Relaxed structures: SrCaAl2O5

In SrCaAl2O5, every Sr atom was replaced by Mg, Ba or Pb. Each began in the structure of SrCaAl2O5, and the atoms and the lattice relaxed within its symmetry.

SrCaAl2O5 (Cm), relaxed in PBEsol (VASP):
{"group": "Cm", "cell": {"a": 7.612, "b": 14.679, "c": 5.32, "beta": 134.07}, "sites": [["Al", "2a", 0.1749, 0.5, 0.4561], ["Al", "2a", 0.3212, 0, 0.6064], ["Al", "4b", 0.2501, 0.2485, 0.4939], ["Ca", "4b", 0.2278, 0.1434, 0.9756], ["O", "2a", 0.0925, 0.5, 0.6953], ["O", "2a", 0.3919, 0, 0.006], ["O", "4b", 0.0011, 0.2588, 0.4948], ["O", "4b", 0.2068, 0.1104, 0.4371], ["O", "4b", 0.3112, 0.3923, 0.5428], ["O", "4b", 0.4962, 0.2416, 0.9931], ["Sr", "4b", 0.2665, 0.3612, 0.0156]]}

BaCaAl2O5 (Cm), held on the lattice of SrCaAl2O5, relaxed in PBEsol (VASP):
{"group": "Cm", "cell": {"a": 7.612, "b": 14.679, "c": 5.32, "beta": 134.07}, "sites": [["Al", "2a", 0.1932, 0.5, 0.4523], ["Al", "2a", 0.2971, 0, 0.5582], ["Al", "4b", 0.2491, 0.2459, 0.5079], ["Ba", "4b", 0.2479, 0.373, 0.0069], ["Ca", "4b", 0.2459, 0.141, 0.0049], ["O", "2a", 0.4725, 0, 0.0008], ["O", "2a", 0.48, 0, 0.4781], ["O", "4b", 0.2025, 0.114, 0.4617], ["O", "4b", 0.3406, 0.3947, 0.5984], ["O", "4b", 0.4962, 0.2403, 0.009], ["O", "4b", 0.4964, 0.2399, 0.5011]]}
